Relaxed structures: PdGa3

The outermost plane of Ga on both faces of a (100) film of PdGa3 was replaced by Al, Si or Cd. The film has 40 atoms in its cell. They relaxed, at the in-plane lattice that an earlier step gave it.

A (100) film of PdGa3, about 8 Å thick, relaxed in PBEsol:
40
Lattice="9.0901 0 0 0 8.3997 0 0 0 19.7883" pbc="T T F"
Ga 1.307 0.116 6.494
Ga 1.307 4.084 6.494
Ga 7.783 4.315 6.494
Ga 7.783 8.284 6.494
Ga 4.121 2.1 6.6
Ga 4.969 6.3 6.6
Pd 6.567 2.1 6.812
Pd 2.523 6.3 6.812
Pd 2.028 2.1 8.026
Pd 7.062 6.3 8.026
Ga 8.651 2.1 8.189
Ga 0.439 6.3 8.189
Ga 5.768 0.232 8.288
Ga 5.768 3.968 8.288
Ga 3.322 4.432 8.288
Ga 3.322 8.167 8.288
Ga 1.222 0.379 9.894
Ga 4.022 2.1 9.894
Pd 6.681 2.1 9.894
Ga 1.222 3.821 9.894
Ga 7.868 4.579 9.894
Pd 2.409 6.3 9.894
Ga 5.068 6.3 9.894
Ga 7.868 8.02 9.894
Ga 5.768 0.232 11.5
Ga 5.768 3.968 11.5
Ga 3.322 4.432 11.5
Ga 3.322 8.167 11.5
Ga 8.651 2.1 11.599
Ga 0.439 6.3 11.599
Pd 2.028 2.1 11.762
Pd 7.062 6.3 11.762
Pd 6.567 2.1 12.977
Pd 2.523 6.3 12.977
Ga 4.121 2.1 13.188
Ga 4.969 6.3 13.188
Ga 1.307 0.116 13.294
Ga 1.307 4.084 13.294
Ga 7.783 4.315 13.294
Ga 7.783 8.284 13.294

A (100) film of PdGa3, about 8 Å thick, relaxed in r2SCAN:
40
Lattice="9.0901 0 0 0 8.3997 0 0 0 19.7883" pbc="T T F"
Ga 1.309 0.107 6.429
Ga 1.309 4.093 6.429
Ga 7.782 4.307 6.429
Ga 7.782 8.293 6.429
Ga 4.118 2.1 6.535
Ga 4.972 6.3 6.535
Pd 6.562 2.1 6.786
Pd 2.528 6.3 6.786
Pd 2.011 2.1 7.96
Pd 7.079 6.3 7.96
Ga 8.644 2.1 8.179
Ga 0.446 6.3 8.179
Ga 5.776 0.219 8.271
Ga 5.776 3.981 8.271
Ga 3.315 4.419 8.271
Ga 3.315 8.181 8.271
Ga 1.225 0.4 9.894
Ga 4.006 2.1 9.894
Pd 6.674 2.1 9.894
Ga 1.225 3.8 9.894
Ga 7.865 4.6 9.894
Pd 2.416 6.3 9.894
Ga 5.084 6.3 9.894
Ga 7.865 7.999 9.894
Ga 5.776 0.219 11.517
Ga 5.776 3.981 11.517
Ga 3.315 4.419 11.517
Ga 3.315 8.181 11.517
Ga 8.644 2.1 11.609
Ga 0.446 6.3 11.609
Pd 2.011 2.1 11.828
Pd 7.079 6.3 11.828
Pd 6.562 2.1 13.002
Pd 2.528 6.3 13.002
Ga 4.118 2.1 13.253
Ga 4.972 6.3 13.253
Ga 1.309 0.107 13.36
Ga 1.309 4.093 13.36
Ga 7.782 4.307 13.36
Ga 7.782 8.293 13.36

A (100) film of PdGa3, about 8 Å thick, with Al for the outermost Ga, relaxed in PBEsol:
40
Lattice="9.0901 0 0 0 8.3997 0 0 0 19.8003" pbc="T T F"
Al 1.329 0.149 6.578
Al 1.329 4.051 6.578
Al 7.761 4.348 6.578
Al 7.761 8.251 6.578
Al 4.15 2.1 6.729
Al 4.94 6.3 6.729
Pd 6.571 2.1 6.77
Pd 2.519 6.3 6.77
Pd 2.074 2.1 8.064
Ga 8.679 2.1 8.083
Ga 0.411 6.3 8.083
Pd 7.016 6.3 8.064
Ga 5.757 0.272 8.293
Ga 5.757 3.928 8.293
Ga 3.333 4.472 8.293
Ga 3.333 8.128 8.293
Ga 1.214 0.357 9.9
Ga 4.051 2.1 9.9
Pd 6.72 2.1 9.9
Ga 1.214 3.843 9.9
Ga 7.876 4.557 9.9
Pd 2.37 6.3 9.9
Ga 5.039 6.3 9.9
Ga 7.876 8.043 9.9
Ga 5.757 0.272 11.507
Ga 5.757 3.928 11.507
Ga 3.333 4.472 11.507
Ga 3.333 8.128 11.507
Pd 2.074 2.1 11.737
Ga 8.679 2.1 11.717
Ga 0.411 6.3 11.717
Pd 7.016 6.3 11.737
Pd 6.571 2.1 13.031
Pd 2.519 6.3 13.031
Al 4.15 2.1 13.071
Al 4.94 6.3 13.071
Al 1.329 0.149 13.222
Al 1.329 4.051 13.222
Al 7.761 4.348 13.222
Al 7.761 8.251 13.222

A (100) film of PdGa3, about 8 Å thick, with Al for the outermost Ga, relaxed in r2SCAN:
40
Lattice="9.0901 0 0 0 8.3997 0 0 0 19.8003" pbc="T T F"
Al 1.326 0.148 6.553
Al 1.326 4.051 6.553
Al 7.764 4.348 6.553
Al 7.764 8.251 6.553
Al 4.152 2.1 6.721
Pd 6.564 2.1 6.727
Pd 2.526 6.3 6.727
Al 4.938 6.3 6.721
Pd 2.076 2.1 8.037
Ga 8.689 2.1 8.008
Ga 0.401 6.3 8.008
Pd 7.014 6.3 8.037
Ga 5.762 0.271 8.268
Ga 5.762 3.929 8.268
Ga 3.328 4.471 8.268
Ga 3.328 8.129 8.268
Ga 1.213 0.357 9.9
Ga 4.053 2.1 9.9
Pd 6.715 2.1 9.9
Ga 1.213 3.843 9.9
Ga 7.878 4.557 9.9
Pd 2.375 6.3 9.9
Ga 5.037 6.3 9.9
Ga 7.878 8.043 9.9
Ga 5.762 0.271 11.532
Ga 5.762 3.929 11.532
Ga 3.328 4.471 11.532
Ga 3.328 8.129 11.532
Pd 2.076 2.1 11.763
Ga 8.689 2.1 11.792
Ga 0.401 6.3 11.792
Pd 7.014 6.3 11.763
Al 4.152 2.1 13.079
Pd 6.564 2.1 13.073
Pd 2.526 6.3 13.073
Al 4.938 6.3 13.079
Al 1.326 0.148 13.247
Al 1.326 4.051 13.247
Al 7.764 4.348 13.247
Al 7.764 8.251 13.247

A (100) film of PdGa3, about 8 Å thick, with Si for the outermost Ga, relaxed in PBEsol:
40
Lattice="9.0901 0 0 0 8.3997 0 0 0 19.8003" pbc="T T F"
Si 1.161 0.034 6.681
Si 1.161 4.166 6.681
Si 7.93 4.234 6.681
Si 7.93 8.366 6.681
Si 4.428 2.1 6.838
Si 4.662 6.3 6.838
Pd 6.743 2.1 6.978
Pd 2.347 6.3 6.978
Pd 2.189 2.1 7.626
Pd 6.901 6.3 7.626
Ga 5.781 0.172 8.3
Ga 8.85 2.1 8.274
Ga 5.781 4.027 8.3
Ga 3.309 4.372 8.3
Ga 0.24 6.3 8.274
Ga 3.309 8.227 8.3
Ga 1.243 0.45 9.9
Ga 3.983 2.1 9.9
Pd 6.68 2.1 9.9
Ga 1.243 3.75 9.9
Ga 7.847 4.65 9.9
Pd 2.41 6.3 9.9
Ga 5.107 6.3 9.9
Ga 7.847 7.949 9.9
Ga 5.781 0.172 11.501
Ga 8.85 2.1 11.526
Ga 5.781 4.027 11.501
Ga 3.309 4.372 11.501
Ga 0.24 6.3 11.526
Ga 3.309 8.227 11.501
Pd 2.189 2.1 12.174
Pd 6.901 6.3 12.174
Pd 6.743 2.1 12.822
Pd 2.347 6.3 12.822
Si 4.428 2.1 12.962
Si 4.662 6.3 12.962
Si 1.161 0.034 13.12
Si 1.161 4.166 13.12
Si 7.93 4.234 13.12
Si 7.93 8.366 13.12

A (100) film of PdGa3, about 8 Å thick, with Si for the outermost Ga, relaxed in r2SCAN:
40
Lattice="9.0901 0 0 0 8.3997 0 0 0 19.8003" pbc="T T F"
Si 1.152 0.031 6.641
Si 1.152 4.169 6.641
Si 7.938 4.231 6.641
Si 7.938 8.369 6.641
Si 4.439 2.1 6.759
Si 4.651 6.3 6.759
Pd 6.746 2.1 6.957
Pd 2.344 6.3 6.957
Pd 2.207 2.1 7.591
Pd 6.883 6.3 7.591
Ga 8.869 2.1 8.226
Ga 0.221 6.3 8.226
Ga 5.781 0.168 8.261
Ga 5.781 4.032 8.261
Ga 3.309 4.368 8.261
Ga 3.309 8.231 8.261
Ga 1.242 0.454 9.9
Ga 3.964 2.1 9.9
Pd 6.652 2.1 9.9
Ga 1.242 3.746 9.9
Ga 7.848 4.654 9.9
Pd 2.438 6.3 9.9
Ga 5.126 6.3 9.9
Ga 7.848 7.946 9.9
Ga 5.781 0.168 11.539
Ga 5.781 4.032 11.539
Ga 3.309 4.368 11.539
Ga 3.309 8.231 11.539
Ga 8.869 2.1 11.574
Ga 0.221 6.3 11.574
Pd 2.207 2.1 12.21
Pd 6.883 6.3 12.21
Pd 6.746 2.1 12.844
Pd 2.344 6.3 12.844
Si 4.439 2.1 13.041
Si 4.651 6.3 13.041
Si 1.152 0.031 13.159
Si 1.152 4.169 13.159
Si 7.938 4.231 13.159
Si 7.938 8.369 13.159

A (100) film of PdGa3, about 8 Å thick, with Cd for the outermost Ga, relaxed in PBEsol:
40
Lattice="9.0901 0 0 0 8.3997 0 0 0 19.8003" pbc="T T F"
Cd 1.327 0.481 6.259
Cd 4.133 2.1 6.336
Cd 1.327 3.719 6.259
Cd 7.763 4.681 6.259
Cd 4.957 6.3 6.336
Cd 7.763 7.918 6.259
Pd 6.825 2.1 6.736
Pd 2.265 6.3 6.736
Ga 5.789 0.323 8.159
Ga 8.772 2.1 8.215
Ga 5.789 3.877 8.159
Ga 3.301 4.522 8.159
Ga 0.318 6.3 8.215
Ga 3.301 8.077 8.159
Pd 2.204 2.1 8.399
Pd 6.886 6.3 8.399
Ga 1.236 0.262 9.9
Ga 4.24 2.1 9.9
Pd 6.741 2.1 9.9
Ga 1.236 3.938 9.9
Ga 7.855 4.462 9.9
Pd 2.349 6.3 9.9
Ga 4.85 6.3 9.9
Ga 7.855 8.138 9.9
Pd 2.204 2.1 11.401
Pd 6.886 6.3 11.401
Ga 5.789 0.323 11.642
Ga 8.772 2.1 11.585
Ga 5.789 3.877 11.642
Ga 3.301 4.522 11.642
Ga 0.318 6.3 11.585
Ga 3.301 8.077 11.642
Pd 6.825 2.1 13.064
Pd 2.265 6.3 13.064
Cd 1.327 0.481 13.542
Cd 4.133 2.1 13.464
Cd 1.327 3.719 13.542
Cd 7.763 4.681 13.542
Cd 4.957 6.3 13.464
Cd 7.763 7.918 13.542

A (100) film of PdGa3, about 8 Å thick, with Cd for the outermost Ga, relaxed in r2SCAN:
40
Lattice="9.0901 0 0 0 8.3997 0 0 0 19.8003" pbc="T T F"
Cd 1.338 0.498 6.144
Cd 1.338 3.701 6.144
Cd 7.753 4.698 6.144
Cd 7.753 7.901 6.144
Cd 4.125 2.1 6.213
Cd 4.965 6.3 6.213
Pd 6.827 2.1 6.699
Pd 2.263 6.3 6.699
Ga 5.793 0.317 8.125
Ga 5.793 3.883 8.125
Ga 3.297 4.517 8.125
Ga 3.297 8.083 8.125
Ga 8.762 2.1 8.21
Ga 0.328 6.3 8.21
Pd 2.19 2.1 8.379
Pd 6.9 6.3 8.379
Ga 1.246 0.255 9.9
Ga 4.224 2.1 9.9
Pd 6.715 2.1 9.9
Ga 1.246 3.944 9.9
Ga 7.844 4.455 9.9
Pd 2.376 6.3 9.9
Ga 4.866 6.3 9.9
Ga 7.844 8.144 9.9
Pd 2.19 2.1 11.421
Pd 6.9 6.3 11.421
Ga 8.762 2.1 11.59
Ga 0.328 6.3 11.59
Ga 5.793 0.317 11.675
Ga 5.793 3.883 11.675
Ga 3.297 4.517 11.675
Ga 3.297 8.083 11.675
Pd 6.827 2.1 13.101
Pd 2.263 6.3 13.101
Cd 4.125 2.1 13.587
Cd 4.965 6.3 13.587
Cd 1.338 0.498 13.656
Cd 1.338 3.701 13.656
Cd 7.753 4.698 13.656
Cd 7.753 7.901 13.656
